Crystal record: PbGeO2 (P4/nmm)

This crystal was derived from SnGeO2 (C2/m; itself made from SnO by substitution) by replacing Sn by Cu, then replacing Cu by Pb.

rev-vdW-DF2: plane-wave DFT (VASP), gave the structure
r2SCAN+rVV10: meta-GGA DFT (VASP), at the rev-vdW-DF2 geometry

Computing times, on virtual CPUs of a shared server
Method | k-points | One run
rev-vdW-DF2 (VASP) | 6×6×3 | 2 min on 1 CPU
r2SCAN+rVV10 (VASP) | 6×6×3 | 4.7 min on 4 CPUs
One run is the wall time to compute the 8-atom cell from scratch, at fixed geometry with those k-points, plus any analysis of its bands, orbitals and charges, which differs between methods.

The cell's proportions changed by 25% as it relaxed. A machine-learned potential finds that this structure, once disturbed, distorts and gains at least 98 meV per atom. Spin-orbit coupling is left out of the properties listed below, though the crystal holds Pb. In rev-vdW-DF2, the valence edge lies off the points of symmetry and was only roughly located, which at times puts the hole mass 10% or more off.

Property | Method and value
Band gap (eV) | rev-vdW-DF2 gives 1.25, r2SCAN+rVV10 gives 1.43
Formation energy (eV/atom) | rev-vdW-DF2 gives −1.180
Volume per atom (Å³) | rev-vdW-DF2 gives 17.62
Harmonic-mean electron mass (m_e) | rev-vdW-DF2 gives 0.374
Harmonic-mean hole mass (m_e) | rev-vdW-DF2 gives 1.24
Highest TO phonon at Γ (cm⁻¹) | rev-vdW-DF2 gives 496

In rev-vdW-DF2 the gap is indirect; the valence edge is mainly O p and Ge s; the conduction edge is mainly Pb p and Ge p. Local-orbital LDA in the program CP2K disagrees on the volume per atom, giving 16.13 Å³.

At 0 K, rev-vdW-DF2 finds it unstable, with imaginary vibration at the zone centre (down to 93i cm⁻¹).

The crystal is tetragonal, P4/nmm (No. 129, origin choice 1), with a = 3.804 Å, c = 9.744 Å. Its sites are O 4f (0, 0, 0.221); Ge 2c (1/2, 0, 0.120); Pb 2c (0, 1/2, 0.352). Ge has 4 O at 2.14 Å; Pb has 4 O at 2.30 Å.